Computed properties of HfZrAs2 (P-6m2)

The starting structure is that of ZrAs (P6_3/mmc), with half of the Zr replaced by Hf in one ordered arrangement.

We optimised the atoms and lattice with plane-wave PBE in VASP, keeping the symmetry. For comparison we relaxed it with the machine-learned potential MACE-MPA-0 and r2SCAN (VASP).

Computing times, on virtual CPUs of a shared server
Method | k-points | One run
PBE (VASP) | 12×12×3 | 2.3 min on 1 CPU
r2SCAN (VASP) | 12×12×3 | 2.2 min on 6 CPUs
MACE-MPA-0 | n/a | under 1 s on 1 CPU
One run is the wall time to compute the 8-atom cell from scratch, at fixed geometry with those k-points, plus any analysis of its bands, orbitals and charges, which differs between methods.

The density of states is a broadened average over interpolated bands, and can be 20% or more from the value at the Fermi level itself.

The crystal is hexagonal (P-6m2). Its primitive cell in extended XYZ format, in Å:
8
Lattice="3.8181 0 0 -1.9091 3.3066 0 0 0 12.8627" pbc="T T T"
As 1.909 1.102 9.604
As 1.909 1.102 3.259
As 0 0 6.431
As 0 2.204 0
Zr 0 0 11.129
Zr 0 0 1.733
Hf 0 2.204 4.734
Hf 0 2.204 8.129

At 0 K, MACE-MPA-0 finds no imaginary vibration in a supercell of 32 atoms.

Property | PBE | MACE-MPA-0 | r2SCAN
Formation energy (eV/atom) | −1.082 | −1.070 | −1.254
Bulk modulus (GPa) | n/a | 114 | n/a
Density of states within 0.4 eV of E_F (states/eV per atom) | 0.34 | n/a | 0.33